Relaxed structures: MoSTe

Sheets with different numbers of layers were taken from layered MoSTe, stacked as in the bulk. Each sheet stands free in vacuum, and its atoms and in-plane lattice relaxed.

MoSTe (Cm), relaxed in PBE+D3(BJ) (VASP):
{"group": "Cm", "cell": {"a": 13.453, "b": 3.325, "c": 9.89, "beta": 121.38}, "sites": [["Mo", "2a", 0.0072, 0, 0.0067], ["Mo", "2a", 0.172, 0.5, 0.3385], ["Mo", "2a", 0.3298, 0, 0.6518], ["S", "2a", 0.1807, 0.5, 0.586], ["S", "2a", 0.2127, 0, 0.1968], ["S", "2a", 0.3788, 0.5, 0.5175], ["Te", "2a", 0.0653, 0.5, 0.8434], ["Te", "2a", 0.3262, 0, 0.9224], ["Te", "2a", 0.4914, 0.5, 0.2708]]}

A sheet of MoSTe (Cm), 1 layer, relaxed in PBE+D3(BJ) (VASP):
9
Lattice="8.7246 -0.0064 0 -0.6325 3.2678 0 0 0 16.8028" pbc="T T F"
Te 7.479 1.447 6.486
S 4.301 2.528 6.785
S 1.921 0.372 6.911
Mo 5.498 1.064 8.309
Mo 0.055 0.011 8.379
Mo 2.537 2.186 8.374
S 4.366 2.54 9.857
Te 7.388 1.43 10.21
Te 1.942 0.376 10.317

A sheet of MoSTe (Cm), 2 layers, relaxed in PBE+D3(BJ) (VASP):
18
Lattice="8.7323 -0.0039 0 -0.6321 3.2658 0 0 0 23.4155" pbc="T T F"
Te 7.475 1.447 6.444
S 4.309 2.528 6.766
S 1.937 0.375 6.874
Mo 0.065 0.013 8.325
Mo 5.504 1.065 8.29
Mo 2.541 2.186 8.348
S 4.365 2.539 9.839
Te 7.427 1.438 10.15
Te 1.931 0.374 10.287
Te 5.933 2.842 13.144
S 3.43 0.664 13.442
S 0.391 1.77 13.54
Mo 1.645 0.318 15.005
Mo 7.259 1.405 15.019
Mo 3.969 2.462 14.977
S 3.46 0.67 16.515
Te 0.418 1.775 16.946
Te 5.875 2.831 16.857
